Relaxed structures: Sc2ZnGa

In Sc2ZnGa, every Zn atom was replaced by Al, Cu or Ag. Each began in the structure of Sc2ZnGa, and the atoms and the lattice relaxed within its symmetry.

Sc2ZnGa (P4/mmm), relaxed in SG4 (VASP):
{"group": "P4/mmm", "cell": {"a": 4.683, "c": 3.307}, "sites": [["Ga", "1c", 0.5, 0.5, 0], ["Sc", "2e", 0, 0.5, 0.5], ["Zn", "1a", 0, 0, 0]]}

Sc2ZnGa (P4/mmm), relaxed in rev-vdW-DF2 (VASP):
{"group": "P4/mmm", "cell": {"a": 4.704, "c": 3.322}, "sites": [["Ga", "1c", 0.5, 0.5, 0], ["Sc", "2e", 0, 0.5, 0.5], ["Zn", "1a", 0, 0, 0]]}

Sc2AlGa (P4/mmm), relaxed in PBEsol (our DFT code):
{"group": "P4/mmm", "cell": {"a": 4.713, "c": 3.32}, "sites": [["Al", "1a", 0, 0, 0], ["Ga", "1c", 0.5, 0.5, 0], ["Sc", "2e", 0, 0.5, 0.5]]}

Sc2AlGa (P4/mmm), relaxed in SG4 (VASP):
{"group": "P4/mmm", "cell": {"a": 4.722, "c": 3.327}, "sites": [["Al", "1a", 0, 0, 0], ["Ga", "1c", 0.5, 0.5, 0], ["Sc", "2e", 0, 0.5, 0.5]]}

Sc2AlGa (P4/mmm), relaxed in rev-vdW-DF2 (VASP):
{"group": "P4/mmm", "cell": {"a": 4.744, "c": 3.335}, "sites": [["Al", "1a", 0, 0, 0], ["Ga", "1c", 0.5, 0.5, 0], ["Sc", "2e", 0, 0.5, 0.5]]}

Sc2CuGa (P4/mmm), relaxed in PBEsol (our DFT code):
{"group": "P4/mmm", "cell": {"a": 4.615, "c": 3.277}, "sites": [["Cu", "1a", 0, 0, 0], ["Ga", "1c", 0.5, 0.5, 0], ["Sc", "2e", 0, 0.5, 0.5]]}

Sc2CuGa (P4/mmm), relaxed in SG4 (VASP):
{"group": "P4/mmm", "cell": {"a": 4.628, "c": 3.285}, "sites": [["Cu", "1a", 0, 0, 0], ["Ga", "1c", 0.5, 0.5, 0], ["Sc", "2e", 0, 0.5, 0.5]]}

Sc2CuGa (P4/mmm), relaxed in rev-vdW-DF2 (VASP):
{"group": "P4/mmm", "cell": {"a": 4.647, "c": 3.3}, "sites": [["Cu", "1a", 0, 0, 0], ["Ga", "1c", 0.5, 0.5, 0], ["Sc", "2e", 0, 0.5, 0.5]]}

Sc2AgGa (P4/mmm), relaxed in PBEsol (our DFT code):
{"group": "P4/mmm", "cell": {"a": 4.757, "c": 3.338}, "sites": [["Ag", "1a", 0, 0, 0], ["Ga", "1c", 0.5, 0.5, 0], ["Sc", "2e", 0, 0.5, 0.5]]}

Sc2AgGa (P4/mmm), relaxed in SG4 (VASP):
{"group": "P4/mmm", "cell": {"a": 4.765, "c": 3.346}, "sites": [["Ag", "1a", 0, 0, 0], ["Ga", "1c", 0.5, 0.5, 0], ["Sc", "2e", 0, 0.5, 0.5]]}

Sc2AgGa (P4/mmm), relaxed in rev-vdW-DF2 (VASP):
{"group": "P4/mmm", "cell": {"a": 4.789, "c": 3.355}, "sites": [["Ag", "1a", 0, 0, 0], ["Ga", "1c", 0.5, 0.5, 0], ["Sc", "2e", 0, 0.5, 0.5]]}

Sc2AlGa (P4/mmm), held on the lattice of Sc2ZnGa, relaxed in r2SCAN (our DFT code):
{"group": "P4/mmm", "cell": {"a": 4.711, "c": 3.331}, "sites": [["Al", "1a", 0, 0, 0], ["Ga", "1c", 0.5, 0.5, 0], ["Sc", "2e", 0, 0.5, 0.5]]}

Sc2AlGa (P4/mmm), held on the lattice of Sc2ZnGa, relaxed in PBEsol (our DFT code):
{"group": "P4/mmm", "cell": {"a": 4.671, "c": 3.299}, "sites": [["Al", "1a", 0, 0, 0], ["Ga", "1c", 0.5, 0.5, 0], ["Sc", "2e", 0, 0.5, 0.5]]}

Sc2AlGa (P4/mmm), held on the lattice of Sc2ZnGa, relaxed in SG4 (VASP):
{"group": "P4/mmm", "cell": {"a": 4.683, "c": 3.307}, "sites": [["Al", "1a", 0, 0, 0], ["Ga", "1c", 0.5, 0.5, 0], ["Sc", "2e", 0, 0.5, 0.5]]}

Sc2AlGa (P4/mmm), held on the lattice of Sc2ZnGa, relaxed in rev-vdW-DF2 (VASP):
{"group": "P4/mmm", "cell": {"a": 4.704, "c": 3.322}, "sites": [["Al", "1a", 0, 0, 0], ["Ga", "1c", 0.5, 0.5, 0], ["Sc", "2e", 0, 0.5, 0.5]]}
